Relaxed structures: Li2FeP2S6

Biaxial strain was applied to Li2FeP2S6 in the (0001) plane. Positive strain is tensile. Indices refer to the conventional cell of the ordered crystal (P312). The atoms and the rest of the lattice relaxed, so that the only stress is the imposed one.

Li2FeP2S6 (P312), spin-polarized, relaxed in PBEsol (GPAW):
{"group": "P312", "cell": {"a": 5.943, "c": 6.481}, "sites": [["Fe", "1b", 0, 0, 0.5], ["Li", "1c", "1/3", "2/3", 0], ["Li", "1d", "1/3", "2/3", 0.5], ["P", "2i", "2/3", "1/3", 0.3294], ["S", "6l", 0.3236, 0.0073, 0.743]]}

Li2FeP2S6 (P312), +0.5% biaxial strain in the (0001) plane, spin-polarized, relaxed in PBEsol (GPAW):
{"group": "P312", "cell": {"a": 5.973, "c": 6.462}, "sites": [["Fe", "1b", 0, 0, 0.5], ["Li", "1c", "1/3", "2/3", 0], ["Li", "1d", "1/3", "2/3", 0.5], ["P", "2i", "2/3", "1/3", 0.329], ["S", "6l", 0.3244, 0.0087, 0.7431]]}

Li2FeP2S6 (P312), +1% biaxial strain in the (0001) plane, spin-polarized, relaxed in PBEsol (GPAW):
{"group": "P312", "cell": {"a": 6.002, "c": 6.445}, "sites": [["Fe", "1b", 0, 0, 0.5], ["Li", "1c", "1/3", "2/3", 0], ["Li", "1d", "1/3", "2/3", 0.5], ["P", "2i", "2/3", "1/3", 0.3287], ["S", "6l", 0.3253, 0.0101, 0.7431]]}

Li2FeP2S6 (P312), +1.5% biaxial strain in the (0001) plane, spin-polarized, relaxed in PBEsol (GPAW):
{"group": "P312", "cell": {"a": 6.032, "c": 6.428}, "sites": [["Fe", "1b", 0, 0, 0.5], ["Li", "1c", "1/3", "2/3", 0], ["Li", "1d", "1/3", "2/3", 0.5], ["P", "2i", "2/3", "1/3", 0.3283], ["S", "6l", 0.3261, 0.0115, 0.7431]]}

Li2FeP2S6 (P312), +1.5% biaxial strain in the (0001) plane, other dimensions held, spin-polarized, relaxed in PBEsol (GPAW):
{"group": "P312", "cell": {"a": 6.032, "c": 6.479}, "sites": [["Fe", "1b", 0, 0, 0.5], ["Li", "1c", "1/3", "2/3", 0], ["Li", "1d", "1/3", "2/3", 0.5], ["P", "2i", "2/3", "1/3", 0.3295], ["S", "6l", 0.3262, 0.0116, 0.7417]]}
